Relaxed structures: YAl3

One point defect at a time was put into YAl3: Al vacancy; Y vacancy; Al interstitial. The perfect cell has 24 atoms. Its lattice was held, and the atoms relaxed.

YAl3 (P63/mmc), relaxed in r2SCAN (VASP):
{"group": "P6_3/mmc", "cell": {"a": 6.297, "c": 4.558}, "sites": [["Al", "6h", 0.1444, 0.2887, 0.75], ["Y", "2c", "1/3", "2/3", 0.25]]}

A neutral Al vacancy in YAl3 (P63/mmc), 24-atom cell, relaxed in r2SCAN (VASP):
23
Lattice="6.2972 0 -4.5577 -3.1486 -5.4535 -4.5577 -3.1486 5.4535 -4.5577" pbc="T T T"
Al -1.344 -0.776 -10.279
Al 1.376 -0.789 -10.284
Al 0.011 1.601 -10.258
Al 1.747 -4.689 -7.988
Y 3.149 -1.852 -7.976
Y -3.107 -1.805 -7.995
Al 0.012 -1.586 -7.986
Al -4.895 0.764 -7.964
Al -1.382 0.794 -7.986
Al 1.36 0.78 -7.998
Y -0.041 3.648 -7.956
Al -3.159 -3.852 -5.694
Y 0 -3.618 -5.697
Al -1.368 -0.791 -5.7
Al 1.368 -0.791 -5.694
Al 4.921 -0.789 -5.668
Al 0 1.565 -5.697
Y -3.137 1.839 -5.667
Y 3.137 1.839 -5.727
Al -1.804 4.677 -5.673
Al -0.012 -1.586 -3.408
Al -1.36 0.78 -3.396
Al 1.382 0.794 -3.408

A neutral Y vacancy in YAl3 (P63/mmc), 24-atom cell, relaxed in r2SCAN (VASP):
{"group": "R32", "cell": {"a": 10.907, "c": 13.673}, "sites": [["Al", "9d", 0, 0.5286, 0], ["Al", "9e", 0, 0.7958, 0.5], ["Al", "18f", 0.0055, 0.8363, 0.8374], ["Al", "18f", 0.0101, 0.5231, 0.665], ["Y", "6c", 0, 0, 0.3457], ["Y", "9e", 0, 0.3262, 0.5]]}

A neutral Al interstitial in YAl3 (P63/mmc), 24-atom cell, relaxed in r2SCAN (VASP):
25
Lattice="6.2972 0 -4.5577 -3.1486 -5.4535 -4.5577 -3.1486 5.4535 -4.5577" pbc="T T T"
Al 1.378 -0.784 -10.232
Al -1.334 -0.712 -10.189
Al 0.055 1.633 -10.208
Y -3.191 -1.857 -8.07
Al -4.868 0.846 -7.965
Al -1.423 0.874 -7.999
Al 3.095 4.03 -7.966
Al 1.864 -4.612 -7.901
Y 3.148 -1.766 -7.928
Al 0.057 -1.389 -7.882
Al 1.392 0.891 -7.902
Y 0.01 3.727 -7.934
Al 3.891 1.71 -7.51
Al -1.547 -0.997 -5.903
Y 0.017 -3.642 -5.771
Al -0.015 1.659 -5.838
Al -3.252 -3.814 -5.681
Al 4.883 -0.695 -5.733
Y -3.112 1.759 -5.669
Al -1.846 4.665 -5.654
Al 1.284 -0.742 -5.567
Y 2.955 1.911 -5.14
Al -0.919 0.267 -3.945
Al 0.101 -1.893 -3.339
Al 1.37 0.694 -3.208

A neutral Al interstitial in YAl3 (P63/mmc), 24-atom cell, relaxed in PBEsol (VASP):
25
Lattice="6.2299 0 -4.5658 -3.115 -5.3953 -4.5658 -3.115 5.3953 -4.5658" pbc="T T T"
Al 1.398 -0.799 -10.236
Al -1.342 -0.718 -10.213
Al 0.054 1.639 -10.211
Y -3.186 -1.844 -8.143
Al -4.785 0.85 -7.957
Al -1.451 0.868 -7.991
Y 0.01 3.726 -7.979
Al 3.066 3.924 -7.952
Al 1.836 -4.545 -7.905
Y 3.109 -1.717 -7.878
Al 0.024 -1.397 -7.876
Al 1.393 0.906 -7.914
Al 3.979 1.571 -7.479
Al -1.714 -1.125 -5.936
Al 0.004 1.763 -5.896
Y 0.027 -3.602 -5.772
Al 4.832 -0.66 -5.728
Al -1.804 4.623 -5.663
Al -3.201 -3.687 -5.649
Al 1.278 -0.731 -5.585
Y -3.079 1.751 -5.633
Y 2.927 1.897 -5.171
Al -0.862 0.215 -4.159
Al 0.099 -1.905 -3.311
Al 1.34 0.742 -3.198
